Relaxed structures: Al2B4N5As

In Al2B4N5As, every As atom was replaced by P or Sb. Each began in the structure of Al2B4N5As, and the atoms and the lattice relaxed within its symmetry.

Al2B4N5As (R3), relaxed in N12 (VASP):
{"group": "R3", "cell": {"a": 4.94, "c": 15.008}, "sites": [["Al", "3a", 0, 0, 0.3392], ["Al", "3a", 0, 0, 0.9673], ["As", "3a", 0, 0, 0.1247], ["B", "3a", 0, 0, 0.6305], ["B", "9b", 0.0054, 0.378, 0.1763], ["N", "3a", 0, 0, 0.4717], ["N", "3a", 0, 0, 0.8313], ["N", "9b", 0.0537, 0.3667, 0.2854]]}

Al2B4N5As (R3), relaxed in LDA (Quantum ESPRESSO):
{"group": "R3", "cell": {"a": 4.955, "c": 15.014}, "sites": [["Al", "3a", 0, 0, 0.0322], ["Al", "3a", 0, 0, 0.6606], ["As", "3a", 0, 0, 0.8749], ["B", "3a", 0, 0, 0.368], ["B", "9b", 0.0452, 0.3394, 0.1572], ["N", "3a", 0, 0, 0.1699], ["N", "3a", 0, 0, 0.5282], ["N", "9b", 0.0199, 0.2997, 0.3815]]}

Al2B4N5P (R3), relaxed in PBEsol (VASP):
{"group": "R3", "cell": {"a": 4.945, "c": 14.929}, "sites": [["Al", "3a", 0, 0, 0.3397], ["Al", "3a", 0, 0, 0.9713], ["B", "3a", 0, 0, 0.6323], ["B", "9b", 0.0042, 0.3699, 0.1749], ["N", "3a", 0, 0, 0.4709], ["N", "3a", 0, 0, 0.8274], ["N", "9b", 0.0517, 0.3657, 0.2854], ["P", "3a", 0, 0, 0.1276]]}

Al2B4N5P (R3), relaxed in N12 (VASP):
{"group": "R3", "cell": {"a": 4.896, "c": 14.793}, "sites": [["Al", "3a", 0, 0, 0.0288], ["Al", "3a", 0, 0, 0.6605], ["B", "3a", 0, 0, 0.3687], ["B", "9b", 0.0363, 0.3368, 0.1585], ["N", "3a", 0, 0, 0.1718], ["N", "3a", 0, 0, 0.5292], ["N", "9b", 0.0193, 0.3011, 0.381], ["P", "3a", 0, 0, 0.8726]]}

Al2B4N5P (R3), relaxed in LDA (Quantum ESPRESSO):
{"group": "R3", "cell": {"a": 4.912, "c": 14.817}, "sites": [["Al", "3a", 0, 0, 0.028], ["Al", "3a", 0, 0, 0.6604], ["B", "3a", 0, 0, 0.3671], ["B", "9b", 0.0371, 0.3376, 0.1586], ["N", "3a", 0, 0, 0.1732], ["N", "3a", 0, 0, 0.5291], ["N", "9b", 0.0188, 0.3008, 0.3814], ["P", "3a", 0, 0, 0.8722]]}

Al2B4N5Sb (R3), relaxed in PBEsol (VASP):
{"group": "R3", "cell": {"a": 5.071, "c": 15.767}, "sites": [["Al", "3a", 0, 0, 0.0384], ["Al", "3a", 0, 0, 0.6627], ["B", "3a", 0, 0, 0.3709], ["B", "9b", 0.0584, 0.3416, 0.1542], ["N", "3a", 0, 0, 0.1641], ["N", "3a", 0, 0, 0.525], ["N", "9b", 0.0206, 0.2974, 0.3824], ["Sb", "3a", 0, 0, 0.879]]}

Al2B4N5Sb (R3), relaxed in N12 (VASP):
{"group": "R3", "cell": {"a": 5.022, "c": 15.685}, "sites": [["Al", "3a", 0, 0, 0.0387], ["Al", "3a", 0, 0, 0.6634], ["B", "3a", 0, 0, 0.3717], ["B", "9b", 0.0583, 0.3413, 0.1541], ["N", "3a", 0, 0, 0.1633], ["N", "3a", 0, 0, 0.5244], ["N", "9b", 0.0209, 0.2976, 0.3822], ["Sb", "3a", 0, 0, 0.8795]]}

Al2B4N5Sb (R3), relaxed in LDA (Quantum ESPRESSO):
{"group": "R3", "cell": {"a": 5.036, "c": 15.617}, "sites": [["Al", "3a", 0, 0, 0.038], ["Al", "3a", 0, 0, 0.6623], ["B", "3a", 0, 0, 0.3705], ["B", "9b", 0.0579, 0.3415, 0.1545], ["N", "3a", 0, 0, 0.1644], ["N", "3a", 0, 0, 0.5253], ["N", "9b", 0.0206, 0.2975, 0.3824], ["Sb", "3a", 0, 0, 0.8789]]}

Al2B4N5Sb (R3), held on the lattice of Al2B4N5As, relaxed in r2SCAN (VASP):
{"group": "R3", "cell": {"a": 4.991, "c": 15.151}, "sites": [["Al", "3a", 0, 0, 0.3392], ["Al", "3a", 0, 0, 0.9604], ["B", "3a", 0, 0, 0.6326], ["B", "9b", 0.0102, 0.3916, 0.1782], ["N", "3a", 0, 0, 0.4727], ["N", "3a", 0, 0, 0.8322], ["N", "9b", 0.0564, 0.3681, 0.286], ["Sb", "3a", 0, 0, 0.1206]]}

Al2B4N5Sb (R3), held on the lattice of Al2B4N5As, relaxed in PBEsol (VASP):
{"group": "R3", "cell": {"a": 4.988, "c": 15.133}, "sites": [["Al", "3a", 0, 0, 0.3397], ["Al", "3a", 0, 0, 0.9608], ["B", "3a", 0, 0, 0.6331], ["B", "9b", 0.0103, 0.3941, 0.1783], ["N", "3a", 0, 0, 0.4731], ["N", "3a", 0, 0, 0.8312], ["N", "9b", 0.0566, 0.3681, 0.2854], ["Sb", "3a", 0, 0, 0.1211]]}

Al2B4N5Sb (R3), held on the lattice of Al2B4N5As, relaxed in N12 (VASP):
{"group": "R3", "cell": {"a": 4.94, "c": 15.007}, "sites": [["Al", "3a", 0, 0, 0.3395], ["Al", "3a", 0, 0, 0.9606], ["B", "3a", 0, 0, 0.6322], ["B", "9b", 0.01, 0.3943, 0.1785], ["N", "3a", 0, 0, 0.4731], ["N", "3a", 0, 0, 0.8321], ["N", "9b", 0.0568, 0.3679, 0.2854], ["Sb", "3a", 0, 0, 0.1207]]}

Al2B4N5Sb (R3), held on the lattice of Al2B4N5As, relaxed in LDA (Quantum ESPRESSO):
{"group": "R3", "cell": {"a": 4.955, "c": 15.011}, "sites": [["Al", "3a", 0, 0, 0.0388], ["Al", "3a", 0, 0, 0.6603], ["B", "3a", 0, 0, 0.3665], ["B", "9b", 0.0601, 0.3435, 0.1552], ["N", "3a", 0, 0, 0.1689], ["N", "3a", 0, 0, 0.527], ["N", "9b", 0.0217, 0.2986, 0.3813], ["Sb", "3a", 0, 0, 0.8788]]}
